Relaxed structures: YNi2Ga

Biaxial strain was applied to YNi2Ga in the (0001) plane. Positive strain is tensile. Indices refer to the conventional cell of the ordered crystal (P63/mmc). The atoms and the rest of the lattice relaxed, so that the only stress is the imposed one.

YNi2Ga (P63/mmc), relaxed in PBEsol (VASP):
{"group": "P6_3/mmc", "cell": {"a": 4.095, "c": 8.737}, "sites": [["Ga", "2a", 0, 0, 0], ["Ni", "4f", "1/3", "2/3", 0.5622], ["Y", "2c", "1/3", "2/3", 0.25]]}

YNi2Ga (P63/mmc), relaxed in BEEF-vdW (VASP):
{"group": "P6_3/mmc", "cell": {"a": 4.176, "c": 8.838}, "sites": [["Ga", "2a", 0, 0, 0], ["Ni", "4f", "1/3", "2/3", 0.5655], ["Y", "2c", "1/3", "2/3", 0.25]]}

YNi2Ga (P63/mmc), -1.5% biaxial strain in the (0001) plane, relaxed in r2SCAN (VASP):
{"group": "P6_3/mmc", "cell": {"a": 4.048, "c": 9.019}, "sites": [["Ga", "2a", 0, 0, 0], ["Ni", "4f", "1/3", "2/3", 0.5593], ["Y", "2c", "1/3", "2/3", 0.25]]}

YNi2Ga (P63/mmc), -1.5% biaxial strain in the (0001) plane, relaxed in PBEsol (VASP):
{"group": "P6_3/mmc", "cell": {"a": 4.033, "c": 8.853}, "sites": [["Ga", "2a", 0, 0, 0], ["Ni", "4f", "1/3", "2/3", 0.5626], ["Y", "2c", "1/3", "2/3", 0.25]]}

YNi2Ga (P63/mmc), -1.5% biaxial strain in the (0001) plane, relaxed in BEEF-vdW (VASP):
{"group": "P6_3/mmc", "cell": {"a": 4.114, "c": 8.958}, "sites": [["Ga", "2a", 0, 0, 0], ["Ni", "4f", "1/3", "2/3", 0.5655], ["Y", "2c", "1/3", "2/3", 0.25]]}

YNi2Ga (P63/mmc), -3% biaxial strain in the (0001) plane, relaxed in r2SCAN (VASP):
{"group": "P6_3/mmc", "cell": {"a": 3.986, "c": 9.143}, "sites": [["Ga", "2a", 0, 0, 0], ["Ni", "4f", "1/3", "2/3", 0.5607], ["Y", "2c", "1/3", "2/3", 0.25]]}

YNi2Ga (P63/mmc), -3% biaxial strain in the (0001) plane, relaxed in PBEsol (VASP):
{"group": "P6_3/mmc", "cell": {"a": 3.972, "c": 8.984}, "sites": [["Ga", "2a", 0, 0, 0], ["Ni", "4f", "1/3", "2/3", 0.5636], ["Y", "2c", "1/3", "2/3", 0.25]]}

YNi2Ga (P63/mmc), -3% biaxial strain in the (0001) plane, relaxed in BEEF-vdW (VASP):
{"group": "P6_3/mmc", "cell": {"a": 4.051, "c": 9.091}, "sites": [["Ga", "2a", 0, 0, 0], ["Ni", "4f", "1/3", "2/3", 0.5662], ["Y", "2c", "1/3", "2/3", 0.25]]}

YNi2Ga (P63/mmc), -4.5% biaxial strain in the (0001) plane, relaxed in r2SCAN (VASP):
{"group": "P6_3/mmc", "cell": {"a": 3.924, "c": 9.318}, "sites": [["Ga", "2a", 0, 0, 0], ["Ni", "4f", "1/3", "2/3", 0.5616], ["Y", "2c", "1/3", "2/3", 0.25]]}

YNi2Ga (P63/mmc), -4.5% biaxial strain in the (0001) plane, relaxed in PBEsol (VASP):
{"group": "P6_3/mmc", "cell": {"a": 3.91, "c": 9.139}, "sites": [["Ga", "2a", 0, 0, 0], ["Ni", "4f", "1/3", "2/3", 0.5652], ["Y", "2c", "1/3", "2/3", 0.25]]}

YNi2Ga (P63/mmc), -4.5% biaxial strain in the (0001) plane, relaxed in BEEF-vdW (VASP):
{"group": "P6_3/mmc", "cell": {"a": 3.989, "c": 9.249}, "sites": [["Ga", "2a", 0, 0, 0], ["Ni", "4f", "1/3", "2/3", 0.5679], ["Y", "2c", "1/3", "2/3", 0.25]]}

YNi2Ga (P63/mmc), -4.5% biaxial strain in the (0001) plane, other dimensions held, relaxed in r2SCAN (VASP):
{"group": "P6_3/mmc", "cell": {"a": 3.924, "c": 8.902}, "sites": [["Ga", "2a", 0, 0, 0], ["Ni", "4f", "1/3", "2/3", 0.5665], ["Y", "2c", "1/3", "2/3", 0.25]]}

YNi2Ga (P63/mmc), -4.5% biaxial strain in the (0001) plane, other dimensions held, relaxed in PBEsol (VASP):
{"group": "P6_3/mmc", "cell": {"a": 3.91, "c": 8.737}, "sites": [["Ga", "2a", 0, 0, 0], ["Ni", "4f", "1/3", "2/3", 0.5699], ["Y", "2c", "1/3", "2/3", 0.25]]}

YNi2Ga (P63/mmc), -4.5% biaxial strain in the (0001) plane, other dimensions held, relaxed in BEEF-vdW (VASP):
{"group": "P6_3/mmc", "cell": {"a": 3.989, "c": 8.837}, "sites": [["Ga", "2a", 0, 0, 0], ["Ni", "4f", "1/3", "2/3", 0.5717], ["Y", "2c", "1/3", "2/3", 0.25]]}
